Relaxed structures: Co3NiCu

A uniaxial stress strained Co3NiCu along [0001]. Positive strain is tensile. The atoms and the rest of the lattice relaxed, so that the only stress is the imposed one.

Co3NiCu (R3m), -1.6% uniaxial strain along [0001], spin-polarized, relaxed in PBEsol (Quantum ESPRESSO) (doubtful):
{"group": "R3m", "cell": {"a": 2.462, "c": 29.907}, "sites": [["Co", "3a", 0, 0, 0.0016], ["Co", "3a", 0, 0, 0.1978], ["Co", "3a", 0, 0, 0.8004], ["Cu", "3a", 0, 0, 0.5999], ["Ni", "3a", 0, 0, 0.4003]]}

Co3NiCu (R3m), -0.8% uniaxial strain along [0001], spin-polarized, relaxed in PBEsol (Quantum ESPRESSO) (doubtful):
{"group": "R3m", "cell": {"a": 2.458, "c": 30.15}, "sites": [["Co", "3a", 0, 0, 0.0017], ["Co", "3a", 0, 0, 0.1977], ["Co", "3a", 0, 0, 0.8004], ["Cu", "3a", 0, 0, 0.5999], ["Ni", "3a", 0, 0, 0.4003]]}

Co3NiCu (R3m), +0.8% uniaxial strain along [0001], spin-polarized, relaxed in PBEsol (Quantum ESPRESSO) (doubtful):
{"group": "R3m", "cell": {"a": 2.449, "c": 30.637}, "sites": [["Co", "3a", 0, 0, 0.1996], ["Co", "3a", 0, 0, 0.8025], ["Co", "3a", 0, 0, 0.9982], ["Cu", "3a", 0, 0, 0.4001], ["Ni", "3a", 0, 0, 0.5996]]}

Co3NiCu (R3m), +1.6% uniaxial strain along [0001], spin-polarized, relaxed in PBEsol (Quantum ESPRESSO) (doubtful):
{"group": "R3m", "cell": {"a": 2.446, "c": 30.88}, "sites": [["Co", "3a", 0, 0, 0.0019], ["Co", "3a", 0, 0, 0.1974], ["Co", "3a", 0, 0, 0.8004], ["Cu", "3a", 0, 0, 0.5999], ["Ni", "3a", 0, 0, 0.4004]]}

Co3NiCu (R3m), +1.6% uniaxial strain along [0001], other dimensions held, spin-polarized, relaxed in PBEsol (Quantum ESPRESSO) (doubtful):
{"group": "R3m", "cell": {"a": 2.453, "c": 30.88}, "sites": [["Co", "3a", 0, 0, 0.0019], ["Co", "3a", 0, 0, 0.1974], ["Co", "3a", 0, 0, 0.8004], ["Cu", "3a", 0, 0, 0.5999], ["Ni", "3a", 0, 0, 0.4004]]}
